Relaxed structures: Gd2OS2

Films of Gd2OS2 were cut with (010) or (110) faces. Each has the bulk's composition, and bare surfaces. The in-plane lattice was held at the bulk's, and all atoms relaxed.

Gd2OS2 (P21/c), spin-polarized, relaxed in PBEsol:
{"group": "P2_1/c", "cell": {"a": 8.239, "b": 6.933, "c": 6.845, "beta": 99.33}, "sites": [["Gd", "4e", 0.0781, 0.6394, 0.8161], ["Gd", "4e", 0.3633, 0.0548, 0.7496], ["O", "4e", 0.1172, 0.5874, 0.1492], ["S", "4e", 0.1788, 0.1392, 0.0678], ["S", "4e", 0.4222, 0.7233, 0.9708]]}

Gd2OS2 (P21/c), spin-polarized, relaxed in r2SCAN:
{"group": "P2_1/c", "cell": {"a": 8.357, "b": 6.998, "c": 6.929, "beta": 99.22}, "sites": [["Gd", "4e", 0.0777, 0.6407, 0.8178], ["Gd", "4e", 0.3619, 0.0545, 0.7492], ["O", "4e", 0.117, 0.5871, 0.1491], ["S", "4e", 0.1784, 0.1384, 0.0704], ["S", "4e", 0.4227, 0.7237, 0.97]]}

The (010) surface of Gd2OS2 (P21/c), 10.4 Å film, spin-polarized, relaxed in PBEsol:
30
Lattice="6.8449 0 0 -1.3358 8.1295 0 0 0 23.0293" pbc="T T F"
S 2.285 3.261 6.608
S 5.6 6.599 6.978
Gd 1.946 0.619 7.228
O 4.105 0.939 7.497
Gd 0.825 5.135 7.875
Gd 4.394 2.894 8.327
O 1.337 7.13 8.633
Gd 3.619 7.513 8.822
S 0.13 1.447 9.032
S 2.846 4.709 9.66
S -0.63 4.621 9.979
S 3.596 1.42 10.497
Gd 0.077 7.496 10.604
O 4.672 7.194 10.883
Gd 1.225 2.922 11.15
Gd 4.284 5.207 11.879
O 0.837 0.935 12.146
Gd 5.432 0.634 12.425
S 1.913 6.709 12.532
S 6.139 3.509 13.05
S 2.664 3.421 13.369
S 5.379 6.682 13.997
Gd 1.89 0.616 14.207
O 4.172 0.999 14.396
Gd 1.115 5.235 14.702
Gd 4.684 2.994 15.154
O 1.404 7.19 15.533
Gd 3.563 7.511 15.801
S -0.09 1.531 16.051
S 3.224 4.869 16.421

The (010) surface of Gd2OS2 (P21/c), 10.4 Å film, spin-polarized, relaxed in r2SCAN:
30
Lattice="6.9291 0.0053 0 -1.3459 8.2472 0 0 0 23.0293" pbc="T T F"
S 2.293 3.306 6.56
S 5.683 6.711 6.909
Gd 1.973 0.631 7.183
O 4.146 0.959 7.471
Gd 0.843 5.235 7.837
Gd 4.434 2.931 8.291
O 1.362 7.242 8.602
Gd 3.665 7.636 8.792
S 0.144 1.452 9.01
S 2.89 4.777 9.641
S -0.621 4.688 9.954
S 3.653 1.445 10.496
Gd 0.079 7.615 10.595
O 4.739 7.301 10.877
Gd 1.239 2.956 11.155
Gd 4.345 5.296 11.874
O 0.844 0.951 12.153
Gd 5.504 0.638 12.434
S 1.931 6.808 12.533
S 6.204 3.565 13.075
S 2.694 3.476 13.389
S 5.439 6.801 14.019
Gd 1.918 0.617 14.237
O 4.222 1.011 14.427
Gd 1.149 5.322 14.738
Gd 4.74 3.018 15.192
O 1.437 7.293 15.559
Gd 3.61 7.622 15.846
S -0.1 1.542 16.12
S 3.29 4.946 16.47

The (110) surface of Gd2OS2 (P21/c), 10.6 Å film, spin-polarized, relaxed in PBEsol:
40
Lattice="6.8449 0 0 -1.3358 10.6842 0 0 0 23.1327" pbc="T T F"
S 2.075 9.342 6.636
Gd 0.684 4.002 6.993
S 5.393 5.753 7.121
O -0.63 8.895 7.472
Gd 4.195 8.27 7.608
S 2.908 2.583 7.663
Gd 1.41 0.146 7.948
S 6.363 2.209 8.294
Gd 0.738 7.444 8.428
O 1.271 5.119 8.641
O 2.957 7.218 9.08
Gd 3.535 5.017 9.153
S 4.717 10.042 9.773
Gd 4.282 1.445 9.922
S 1.323 9.806 10.042
O 4.684 3.598 10.471
Gd 0.072 4.128 10.463
S 5.805 6.684 10.542
Gd 3.332 8.119 11.131
S 1.877 2.261 11.403
S 2.296 5.614 11.73
Gd -0.495 10.44 12.002
S 5.213 1.191 12.59
Gd 4.101 3.747 12.67
O -0.511 4.277 12.662
S 1.514 8.754 13.091
Gd -0.109 6.43 13.211
S 4.965 8.518 13.36
Gd 0.638 2.858 13.98
O 1.216 0.657 14.053
O 2.902 2.757 14.492
Gd 3.435 0.431 14.705
S 4.655 5.666 14.839
Gd 2.763 7.729 15.185
S 1.265 5.292 15.469
Gd 5.487 10.29 15.525
O 3.467 9.664 15.66
S 5.625 2.122 16.012
Gd 3.489 3.873 16.14
S 0.763 9.217 16.496

The (110) surface of Gd2OS2 (P21/c), 10.6 Å film, spin-polarized, relaxed in r2SCAN:
40
Lattice="6.9291 0.004 0 -1.3459 10.8163 0 0 0 23.1327" pbc="T T F"
S 2.107 9.367 6.542
Gd 0.692 4.032 6.959
S 5.456 5.81 7.064
O -0.64 8.983 7.455
S 2.949 2.597 7.606
Gd 4.255 8.351 7.577
Gd 1.443 0.107 7.878
S 6.467 2.212 8.263
Gd 0.76 7.518 8.387
O 1.292 5.167 8.604
Gd 3.575 5.071 9.124
O 3.001 7.292 9.058
S 4.764 10.158 9.768
Gd 4.342 1.47 9.9
S 1.34 9.933 10.014
O 4.745 3.643 10.454
Gd 0.07 4.177 10.459
S 5.89 6.755 10.53
Gd 3.377 8.21 11.129
S 1.896 2.298 11.406
S 2.333 5.678 11.727
Gd -0.494 10.581 12.004
S 5.268 1.225 12.603
Gd 4.159 3.798 12.674
O -0.516 4.332 12.679
S 1.543 8.859 13.119
Gd -0.112 6.506 13.233
S 5.049 8.637 13.365
Gd 0.655 2.905 14.008
O 1.229 0.684 14.075
O 2.938 2.809 14.529
Gd 3.47 0.457 14.746
S 4.692 5.767 14.87
Gd 2.787 7.868 15.254
S 1.28 5.378 15.527
Gd 5.557 10.445 15.556
O 3.523 9.809 15.677
S 5.702 2.17 16.069
Gd 3.538 3.943 16.174
S 0.777 9.424 16.591
